Relaxed structures: MnCu6Ga

In MnCu6Ga, one Ga atom in 4 was replaced by Cd or Sn. All runs used one cell of 32 atoms, in which the atoms and the lattice relaxed.

MnCu6Ga (Amm2), spin-polarized, relaxed in PBEsol:
{"group": "Amm2", "cell": {"a": 4.212, "b": 5.115, "c": 8.878}, "sites": [["Cu", "2a", 0, 0, 0.5012], ["Cu", "2b", 0.5, 0, 0.8329], ["Cu", "4d", 0, 0.2462, 0.7492], ["Cu", "4e", 0.5, 0.2481, 0.5835], ["Ga", "2b", 0.5, 0, 0.3328], ["Mn", "2a", 0, 0, 0.001]]}

Cd substituting for Ga in MnCu6Ga (Amm2), 1 in 4, spin-polarized, relaxed in PBEsol:
{"group": "Fmm2", "cell": {"a": 8.454, "b": 10.292, "c": 17.834}, "sites": [["Cd", "4a", 0, 0, 0.5834], ["Cu", "4a", 0, 0, 0.3329], ["Cu", "4a", 0, 0, 0.8341], ["Cu", "8b", 0.25, 0.25, 0.25], ["Cu", "8c", 0, 0.1245, 0.9575], ["Cu", "8c", 0, 0.1248, 0.2093], ["Cu", "8c", 0, 0.126, 0.4552], ["Cu", "8c", 0, 0.1294, 0.7107], ["Cu", "8c", 0, 0.2453, 0.0836], ["Cu", "8d", 0.2448, 0, 0.9973], ["Cu", "16e", 0.2456, 0.1288, 0.1266], ["Cu", "16e", 0.2495, 0.1233, 0.875], ["Ga", "4a", 0, 0, 0.0835], ["Ga", "8c", 0, 0.2498, 0.3335], ["Mn", "8b", 0.25, 0.25, 0.0001], ["Mn", "8d", 0.2484, 0, 0.7493]]}

Cd substituting for Ga in MnCu6Ga (Amm2), 1 in 4, spin-polarized, relaxed in r2SCAN:
{"group": "Fmm2", "cell": {"a": 8.516, "b": 10.364, "c": 18.01}, "sites": [["Cd", "4a", 0, 0, 0.583], ["Cu", "4a", 0, 0, 0.3333], ["Cu", "4a", 0, 0, 0.8348], ["Cu", "8b", 0.25, 0.25, 0.2501], ["Cu", "8c", 0, 0.1237, 0.9569], ["Cu", "8c", 0, 0.1249, 0.4543], ["Cu", "8c", 0, 0.1253, 0.2089], ["Cu", "8c", 0, 0.131, 0.71], ["Cu", "8c", 0, 0.245, 0.0845], ["Cu", "8d", 0.2443, 0, 0.9972], ["Cu", "16e", 0.2451, 0.1287, 0.1269], ["Cu", "16e", 0.2495, 0.1236, 0.8752], ["Ga", "4a", 0, 0, 0.0832], ["Ga", "8c", 0, 0.25, 0.3332], ["Mn", "8b", 0.25, 0.25, 0.0006], ["Mn", "8d", 0.2477, 0, 0.7496]]}

Sn substituting for Ga in MnCu6Ga (Amm2), 1 in 4, spin-polarized, relaxed in PBEsol:
{"group": "Fmm2", "cell": {"a": 8.472, "b": 10.273, "c": 17.911}, "sites": [["Cu", "4a", 0, 0, 0.3327], ["Cu", "4a", 0, 0, 0.8338], ["Cu", "8b", 0.25, 0.25, 0.2505], ["Cu", "8c", 0, 0.1246, 0.2092], ["Cu", "8c", 0, 0.1247, 0.9574], ["Cu", "8c", 0, 0.1263, 0.4546], ["Cu", "8c", 0, 0.1294, 0.7111], ["Cu", "8c", 0, 0.2444, 0.0833], ["Cu", "8d", 0.2441, 0, 0.9969], ["Cu", "16e", 0.2451, 0.129, 0.1271], ["Cu", "16e", 0.2493, 0.1233, 0.875], ["Ga", "4a", 0, 0, 0.0833], ["Ga", "8c", 0, 0.2498, 0.3334], ["Mn", "8b", 0.25, 0.25, 0.4996], ["Mn", "8d", 0.2494, 0, 0.75], ["Sn", "4a", 0, 0, 0.5832]]}

Sn substituting for Ga in MnCu6Ga (Amm2), 1 in 4, spin-polarized, relaxed in r2SCAN:
{"group": "Fmm2", "cell": {"a": 8.524, "b": 10.337, "c": 18.117}, "sites": [["Cu", "4a", 0, 0, 0.3329], ["Cu", "4a", 0, 0, 0.8343], ["Cu", "8b", 0.25, 0.25, 0.2509], ["Cu", "8c", 0, 0.124, 0.9566], ["Cu", "8c", 0, 0.1251, 0.2086], ["Cu", "8c", 0, 0.1251, 0.4535], ["Cu", "8c", 0, 0.1308, 0.7101], ["Cu", "8c", 0, 0.2439, 0.0842], ["Cu", "8d", 0.2436, 0, 0.997], ["Cu", "16e", 0.245, 0.1288, 0.1275], ["Cu", "16e", 0.2492, 0.1236, 0.8754], ["Ga", "4a", 0, 0, 0.0829], ["Ga", "8c", 0, 0.2499, 0.3329], ["Mn", "8b", 0.25, 0.25, 0.0002], ["Mn", "8d", 0.2489, 0, 0.7505], ["Sn", "4a", 0, 0, 0.5825]]}
